Relaxed structures: Ti4Mo3

In Ti4Mo3, a fraction x of the Ti atoms was replaced by Hf. Every composition used one cell of 14 atoms with 8 of these sites, and the atoms and the lattice relaxed.

Ti4Mo3 (C2/m), relaxed in r2SCAN:
{"group": "C2/m", "cell": {"a": 7.722, "b": 4.436, "c": 7.052, "beta": 111.47}, "sites": [["Mo", "2a", 0, 0, 0], ["Mo", "4i", 0.1454, 0, 0.4347], ["Ti", "4i", 0.0691, 0.5, 0.7081], ["Ti", "4i", 0.2096, 0.5, 0.1299]]}

Ti4Mo3 (C2/m), relaxed in PBEsol:
{"group": "C2/m", "cell": {"a": 7.69, "b": 4.415, "c": 6.923, "beta": 111.76}, "sites": [["Mo", "2a", 0, 0, 0], ["Mo", "4i", 0.1445, 0, 0.4325], ["Ti", "4i", 0.0687, 0.5, 0.7086], ["Ti", "4i", 0.2117, 0.5, 0.1337]]}

HfTi7Mo6 (Pm), relaxed in PBEsol:
{"group": "Pm", "cell": {"a": 6.979, "b": 4.441, "c": 7.747, "beta": 111.79}, "sites": [["Hf", "1a", 0.8631, 0, 0.2872], ["Mo", "1a", 0.0059, 0, 0.9967], ["Mo", "1a", 0.4276, 0, 0.1423], ["Mo", "1a", 0.5642, 0, 0.8535], ["Mo", "1b", 0.0057, 0.5, 0.5083], ["Mo", "1b", 0.432, 0.5, 0.6446], ["Mo", "1b", 0.563, 0.5, 0.3547], ["Ti", "1a", 0.1349, 0, 0.7122], ["Ti", "1a", 0.3011, 0, 0.4336], ["Ti", "1a", 0.7061, 0, 0.5749], ["Ti", "1b", 0.1372, 0.5, 0.2127], ["Ti", "1b", 0.2916, 0.5, 0.9321], ["Ti", "1b", 0.701, 0.5, 0.0583], ["Ti", "1b", 0.8667, 0.5, 0.7887]]}

Hf5Ti3Mo6 (Pm), relaxed in r2SCAN:
{"group": "Pm", "cell": {"a": 7.397, "b": 4.542, "c": 7.931, "beta": 110.83}, "sites": [["Hf", "1a", 0.1298, 0, 0.7019], ["Hf", "1a", 0.7014, 0, 0.5679], ["Hf", "1b", 0.1358, 0.5, 0.2188], ["Hf", "1b", 0.2921, 0.5, 0.9319], ["Hf", "1b", 0.7106, 0.5, 0.0688], ["Mo", "1a", 0.4459, 0, 0.1542], ["Mo", "1a", 0.5635, 0, 0.8541], ["Mo", "1a", 0.9834, 0, 0.9939], ["Mo", "1b", 0.4429, 0.5, 0.6442], ["Mo", "1b", 0.5622, 0.5, 0.3531], ["Mo", "1b", 0.9853, 0.5, 0.4949], ["Ti", "1a", 0.2967, 0, 0.4323], ["Ti", "1a", 0.8789, 0, 0.2947], ["Ti", "1b", 0.8714, 0.5, 0.7894]]}

Hf5Ti3Mo6 (Pm), relaxed in PBEsol:
{"group": "Pm", "cell": {"a": 7.242, "b": 4.526, "c": 7.891, "beta": 111.22}, "sites": [["Hf", "1a", 0.1346, 0, 0.7036], ["Hf", "1a", 0.7024, 0, 0.5678], ["Hf", "1b", 0.1404, 0.5, 0.2205], ["Hf", "1b", 0.2889, 0.5, 0.9309], ["Hf", "1b", 0.7112, 0.5, 0.0694], ["Mo", "1a", 0.4427, 0, 0.1525], ["Mo", "1a", 0.5674, 0, 0.856], ["Mo", "1a", 0.9859, 0, 0.9947], ["Mo", "1b", 0.441, 0.5, 0.6437], ["Mo", "1b", 0.566, 0.5, 0.3545], ["Mo", "1b", 0.9871, 0.5, 0.4955], ["Ti", "1a", 0.295, 0, 0.4318], ["Ti", "1a", 0.8733, 0, 0.2922], ["Ti", "1b", 0.8641, 0.5, 0.7869]]}

Hf7TiMo6 (Pm), relaxed in PBEsol:
{"group": "Pm", "cell": {"a": 7.381, "b": 4.581, "c": 7.931, "beta": 110.97}, "sites": [["Hf", "1a", 0.138, 0, 0.7131], ["Hf", "1a", 0.2907, 0, 0.4203], ["Hf", "1a", 0.701, 0, 0.5676], ["Hf", "1a", 0.868, 0, 0.2905], ["Hf", "1b", 0.2961, 0.5, 0.943], ["Hf", "1b", 0.7081, 0.5, 0.0678], ["Hf", "1b", 0.8662, 0.5, 0.7867], ["Mo", "1a", 0.0032, 0, 0.0062], ["Mo", "1a", 0.4382, 0, 0.1461], ["Mo", "1a", 0.558, 0, 0.8533], ["Mo", "1b", 0.0169, 0.5, 0.4993], ["Mo", "1b", 0.4347, 0.5, 0.6449], ["Mo", "1b", 0.5544, 0.5, 0.3514], ["Ti", "1b", 0.1265, 0.5, 0.2098]]}

Hf4Mo3 (C2/m), relaxed in r2SCAN:
{"group": "C2/m", "cell": {"a": 8.039, "b": 4.606, "c": 7.6, "beta": 110.6}, "sites": [["Hf", "4i", 0.066, 0.5, 0.7002], ["Hf", "4i", 0.2091, 0.5, 0.1282], ["Mo", "2a", 0, 0, 0], ["Mo", "4i", 0.1496, 0, 0.4448]]}

Hf4Mo3 (C2/m), relaxed in PBEsol:
{"group": "C2/m", "cell": {"a": 7.992, "b": 4.597, "c": 7.424, "beta": 111.04}, "sites": [["Hf", "4i", 0.0667, 0.5, 0.7022], ["Hf", "4i", 0.2113, 0.5, 0.1339], ["Mo", "2a", 0, 0, 0], ["Mo", "4i", 0.1474, 0, 0.4407]]}
